Magnetic moments of NiCr2Sn2 (Pnma)

The starting structure is that of Ni3Sn2 (Pnma), with the Ni on one of its sites replaced by Cr.

VASP relaxed the atoms and the lattice in PBE, with PBE PAW potentials (Cr_pv, Ni_pv, Sn_d), a 520 eV cutoff, Gaussian smearing of 0.1 eV and 4×5×3 k-points along the computed cell's own vectors. The spins are collinear and spin–orbit coupling is left out, so no moment has an orbital part. An atom's moment is the part within a sphere round it, so the atoms' moments needn't add up to the cell's. In a test, such moments on V to Ni lay typically 0.2 to 0.4 μB from measured ordered moments. In a test, a search of spin orders like the one below ended with antiparallel spins for three in four known antiferromagnets, and with parallel ones for seven in eight ferromagnets.

Computing times, on virtual CPUs of a shared Intel Xeon server
Method | k-points | Work | Runs | Total CPU time
PBE (VASP) | 4×5×3 | 1 cell of 20 atoms, relaxed | 10 | 7.4 h
A total includes any relaxation, mostly from another method's geometry, and further runs for band edges, spin states, other properties or references, whose cells and meshes can differ.

The PBE formation energy is against the pure elements, each relaxed by the same method, and has no fitted corrections. In a test on known compounds, such values lay typically 0.05 eV per atom from measured enthalpies, and over 0.18 in one case of ten.

The crystal is orthorhombic (Pnma). Its 20-atom cell in JSON:
{"lattice_angstrom": [[7.5128, 0.0, 0.0], [0.0, 5.3824, 0.0], [0.0, 0.0, 8.4543]], "species": ["Cr", "Cr", "Cr", "Cr", "Cr", "Cr", "Cr", "Cr", "Ni", "Ni", "Ni", "Ni", "Sn", "Sn", "Sn", "Sn", "Sn", "Sn", "Sn", "Sn"], "fractional": [[0.2256, 0.9894, 0.3774], [0.7744, 0.4894, 0.6226], [0.2744, 0.0106, 0.8774], [0.2744, 0.4894, 0.8774], [0.7744, 0.0106, 0.6226], [0.2256, 0.5106, 0.3774], [0.7256, 0.9894, 0.1226], [0.7256, 0.5106, 0.1226], [0.8977, 0.75, 0.3698], [0.1023, 0.25, 0.6302], [0.3977, 0.75, 0.1302], [0.6023, 0.25, 0.8698], [0.5561, 0.75, 0.4041], [0.0938, 0.75, 0.6463], [0.9062, 0.25, 0.3537], [0.4062, 0.25, 0.1463], [0.5938, 0.75, 0.8537], [0.0561, 0.75, 0.0959], [0.4439, 0.25, 0.5959], [0.9439, 0.25, 0.9041]]}

Spin moments in μB, in the same order of atoms:
PBE: 2.84 2.84 −2.84 2.84 −2.84 −2.84 2.84 −2.84 0.00 0.00 0.00 0.00 0.00 0.00 0.00 0.00 0.00 0.00 0.00 0.00

Net spin moment of the 20-atom cell: PBE gives 0.00 μB
Formation energy: PBE gives 0.066 eV/atom
Volume: PBE gives 17.09 Å³ per atom

In PBE the state given has antiparallel spins that cancel, and no gap or one of under 0.1 eV. Its spins started with sizes of 3 μB on Cr. The crystal was first relaxed from a start with parallel spins, and two other patterns of signs were then tried at that geometry. The lower lay 82 meV per atom of Cr below the first state, so it was relaxed in its turn and is the one given. The first had parallel spins, with a net moment of 24.85 μB for this cell. An order that wasn't tried may lie lower. The relaxation kept the symmetry of the atoms and their starting spins. Any distortions of under 0.02 Å were then averaged out.

As the formation energy is positive, the crystal is unstable against its elements in this method.